Relaxed structures: Mo3Al8

A uniaxial stress strained Mo3Al8 along [010]. Positive strain is tensile. Indices refer to the conventional cell of the ordered crystal (C2/m). On the tetragonal axes of the simpler crystal in which Al and Mo aren't told apart, [010] is of the type <001>. The atoms and the rest of the lattice relaxed, so that the only stress is the imposed one.

Mo3Al8 (C2/m), -1% uniaxial strain along [010], relaxed in r2SCAN:
{"group": "C2/m", "cell": {"a": 9.196, "b": 3.595, "c": 10.066, "beta": 100.96}, "sites": [["Al", "4i", 0.0394, 0.5, 0.8206], ["Al", "4i", 0.1313, 0.5, 0.4586], ["Al", "4i", 0.1868, 0, 0.2783], ["Al", "4i", 0.2274, 0.5, 0.0903], ["Mo", "2a", 0, 0, 0], ["Mo", "4i", 0.0946, 0, 0.6595]]}

Mo3Al8 (C2/m), -1% uniaxial strain along [010], relaxed in PBEsol:
{"group": "C2/m", "cell": {"a": 9.186, "b": 3.588, "c": 10.047, "beta": 100.91}, "sites": [["Al", "4i", 0.0397, 0.5, 0.8209], ["Al", "4i", 0.1311, 0.5, 0.4587], ["Al", "4i", 0.1869, 0, 0.2783], ["Al", "4i", 0.2273, 0.5, 0.0903], ["Mo", "2a", 0, 0, 0], ["Mo", "4i", 0.0944, 0, 0.6591]]}

Mo3Al8 (C2/m), -2% uniaxial strain along [010], relaxed in r2SCAN:
{"group": "C2/m", "cell": {"a": 9.217, "b": 3.558, "c": 10.104, "beta": 101.04}, "sites": [["Al", "4i", 0.0393, 0.5, 0.8207], ["Al", "4i", 0.1308, 0.5, 0.459], ["Al", "4i", 0.1872, 0, 0.2788], ["Al", "4i", 0.2271, 0.5, 0.0903], ["Mo", "2a", 0, 0, 0], ["Mo", "4i", 0.0945, 0, 0.6594]]}

Mo3Al8 (C2/m), -2% uniaxial strain along [010], relaxed in PBEsol:
{"group": "C2/m", "cell": {"a": 9.208, "b": 3.552, "c": 10.087, "beta": 100.98}, "sites": [["Al", "4i", 0.0396, 0.5, 0.821], ["Al", "4i", 0.1305, 0.5, 0.4591], ["Al", "4i", 0.1872, 0, 0.2789], ["Al", "4i", 0.2269, 0.5, 0.0903], ["Mo", "2a", 0, 0, 0], ["Mo", "4i", 0.0943, 0, 0.659]]}

Mo3Al8 (C2/m), -3% uniaxial strain along [010], relaxed in r2SCAN:
{"group": "C2/m", "cell": {"a": 9.24, "b": 3.522, "c": 10.144, "beta": 101.11}, "sites": [["Al", "4i", 0.0391, 0.5, 0.8208], ["Al", "4i", 0.1303, 0.5, 0.4593], ["Al", "4i", 0.1875, 0, 0.2794], ["Al", "4i", 0.2267, 0.5, 0.0904], ["Mo", "2a", 0, 0, 0], ["Mo", "4i", 0.0944, 0, 0.6593]]}

Mo3Al8 (C2/m), -3% uniaxial strain along [010], relaxed in PBEsol:
{"group": "C2/m", "cell": {"a": 9.231, "b": 3.516, "c": 10.129, "beta": 101.06}, "sites": [["Al", "4i", 0.0394, 0.5, 0.821], ["Al", "4i", 0.13, 0.5, 0.4594], ["Al", "4i", 0.1875, 0, 0.2794], ["Al", "4i", 0.2265, 0.5, 0.0904], ["Mo", "2a", 0, 0, 0], ["Mo", "4i", 0.0942, 0, 0.6589]]}

Mo3Al8 (C2/m), -3% uniaxial strain along [010], other dimensions held, relaxed in r2SCAN:
{"group": "C2/m", "cell": {"a": 9.171, "b": 3.522, "c": 10.026, "beta": 100.93}, "sites": [["Al", "4i", 0.0392, 0.5, 0.8206], ["Al", "4i", 0.1309, 0.5, 0.4591], ["Al", "4i", 0.1871, 0, 0.2788], ["Al", "4i", 0.2271, 0.5, 0.0904], ["Mo", "2a", 0, 0, 0], ["Mo", "4i", 0.0946, 0, 0.659]]}

Mo3Al8 (C2/m), -3% uniaxial strain along [010], other dimensions held, relaxed in PBEsol:
{"group": "C2/m", "cell": {"a": 9.165, "b": 3.516, "c": 10.007, "beta": 100.84}, "sites": [["Al", "4i", 0.0394, 0.5, 0.8209], ["Al", "4i", 0.1307, 0.5, 0.4592], ["Al", "4i", 0.1871, 0, 0.2789], ["Al", "4i", 0.227, 0.5, 0.0904], ["Mo", "2a", 0, 0, 0], ["Mo", "4i", 0.0944, 0, 0.6586]]}
